Relaxed structures: Sr2MnTe2F2

One point defect at a time was put into Sr2MnTe2F2: Sr-on-Mn antisite; Sr vacancy. The perfect cell has 28 atoms. Its lattice was held, and the atoms relaxed.

Sr2MnTe2F2 (P-4m2), spin-polarized, relaxed in r2SCAN+rVV10:
{"group": "P-4m2", "cell": {"a": 4.233, "c": 9.431}, "sites": [["F", "1c", 0.5, 0.5, 0.5], ["F", "1d", 0, 0, 0.5], ["Mn", "1a", 0, 0, 0], ["Sr", "2g", 0, 0.5, 0.6401], ["Te", "2g", 0, 0.5, 0.179]]}

A neutral Sr-on-Mn antisite in Sr2MnTe2F2 (P-4m2), 28-atom cell, spin-polarized, relaxed in r2SCAN:
{"group": "I-4m2", "cell": {"a": 8.504, "c": 19.038}, "sites": [["F", "2c", 0, 0.5, 0.25], ["F", "2d", 0, 0.5, 0.75], ["F", "4e", 0, 0, 0.2493], ["F", "8h", 0.244, 0.256, 0.25], ["Mn", "2b", 0, 0, 0.5], ["Mn", "4f", 0, 0.5, 0.5056], ["Sr", "2a", 0, 0, 0], ["Sr", "8i", 0, 0.247, 0.6843], ["Sr", "8i", 0, 0.2533, 0.1809], ["Te", "8i", 0, 0.2541, 0.4135], ["Te", "8i", 0, 0.267, 0.8957]]}

A neutral Sr-on-Mn antisite in Sr2MnTe2F2 (P-4m2), 28-atom cell, spin-polarized, relaxed in PBEsol:
{"group": "I-4m2", "cell": {"a": 8.409, "c": 18.481}, "sites": [["F", "2c", 0, 0.5, 0.25], ["F", "2d", 0, 0.5, 0.75], ["F", "4e", 0, 0, 0.2489], ["F", "8h", 0.2434, 0.2566, 0.25], ["Mn", "2b", 0, 0, 0.5], ["Mn", "4f", 0, 0.5, 0.5054], ["Sr", "2a", 0, 0, 0], ["Sr", "8i", 0, 0.246, 0.6831], ["Sr", "8i", 0, 0.2538, 0.1791], ["Te", "8i", 0, 0.2536, 0.4163], ["Te", "8i", 0, 0.269, 0.896]]}

A neutral Sr-on-Mn antisite in Sr2MnTe2F2 (P-4m2), 28-atom cell, spin-polarized, relaxed in r2SCAN+rVV10:
{"group": "I-4m2", "cell": {"a": 8.467, "c": 18.862}, "sites": [["F", "2c", 0, 0.5, 0.25], ["F", "2d", 0, 0.5, 0.75], ["F", "4e", 0, 0, 0.249], ["F", "8h", 0.244, 0.256, 0.25], ["Mn", "2b", 0, 0, 0.5], ["Mn", "4f", 0, 0.5, 0.5054], ["Sr", "2a", 0, 0, 0], ["Sr", "8i", 0, 0.2466, 0.6843], ["Sr", "8i", 0, 0.2534, 0.1805], ["Te", "8i", 0, 0.2538, 0.4131], ["Te", "8i", 0, 0.267, 0.8954]]}

A neutral Sr vacancy in Sr2MnTe2F2 (P-4m2), 28-atom cell, spin-polarized, relaxed in r2SCAN:
27
Lattice="0 8.504 0 -8.504 0 0 4.252 -4.252 9.519" pbc="T T T"
Mn 0 0.007 0.028
Mn 0 4.231 0.034
Mn -4.252 4.316 0.012
Mn -4.252 8.454 0.002
Te -6.387 -0.03 1.669
Te -2.117 -0.03 1.669
Te -6.371 4.285 1.675
Te -2.133 4.285 1.675
Sr -4.252 2.122 3.433
Sr 0 2.126 3.41
Sr 0 6.379 3.447
F 0 0.05 4.715
F -2.081 2.124 4.708
F 2.081 2.124 4.708
F 0 4.206 4.705
F -1.878 -2.124 4.899
F 1.878 -2.124 4.899
F -4.252 0.245 4.9
F -4.252 4.002 4.892
Sr -2.154 -0.029 5.967
Sr 2.154 -0.029 5.967
Sr -2.155 4.279 5.958
Sr 2.155 4.279 5.958
Te 0 2.129 7.784
Te -4.252 -2.155 7.862
Te 0 -2.098 7.939
Te -4.252 2.126 7.919

A neutral Sr vacancy in Sr2MnTe2F2 (P-4m2), 28-atom cell, spin-polarized, relaxed in PBEsol:
27
Lattice="0 8.4088 0 -8.4088 0 0 4.2044 -4.2044 9.2406" pbc="T T T"
Mn 0 0.002 0.001
Mn -4.204 4.264 0.019
Mn 0 4.187 0.064
Te -6.326 -0.035 1.479
Te -2.082 -0.035 1.479
Te -6.294 4.26 1.584
Te -2.114 4.26 1.584
Sr 0 2.108 3.241
Sr -4.204 2.1 3.292
Sr 0 6.305 3.309
F 0 0.05 4.547
F -2.057 2.089 4.557
F 2.057 2.089 4.557
F 0 4.155 4.563
F -1.871 -2.094 4.765
F 1.871 -2.094 4.765
F -4.204 0.236 4.771
F -4.204 3.943 4.782
Sr -2.114 -0.021 5.845
Sr 2.114 -0.021 5.845
Sr -2.119 4.228 5.832
Sr 2.119 4.228 5.832
Te 0 2.097 7.599
Te -4.204 -2.12 7.761
Te 0 -2.082 7.769
Te -4.204 2.092 7.785
Mn 0 4.159 9.209

A neutral Sr vacancy in Sr2MnTe2F2 (P-4m2), 28-atom cell, spin-polarized, relaxed in r2SCAN+rVV10:
27
Lattice="0 8.4668 0 -8.4668 0 0 4.2334 -4.2334 9.4308" pbc="T T T"
Mn 0 0.008 0.032
Mn 0 4.215 0.031
Mn -4.233 4.299 0.008
Mn -4.233 8.412 0.001
Te -6.355 -0.039 1.667
Te -2.112 -0.039 1.667
Te -6.341 4.274 1.669
Te -2.126 4.274 1.669
Sr -4.233 2.114 3.393
Sr 0 2.117 3.378
Sr 0 6.351 3.415
F 0 0.046 4.678
F -2.076 2.115 4.666
F 2.076 2.115 4.666
F 0 4.19 4.67
F -1.888 -2.115 4.843
F 1.888 -2.115 4.843
F -4.233 0.231 4.843
F -4.233 3.997 4.837
Sr -2.147 -0.029 5.918
Sr 2.147 -0.029 5.918
Sr -2.147 4.262 5.91
Sr 2.147 4.262 5.91
Te 0 2.118 7.699
Te -4.233 -2.146 7.787
Te -4.233 2.119 7.835
Te 0 -2.092 7.856
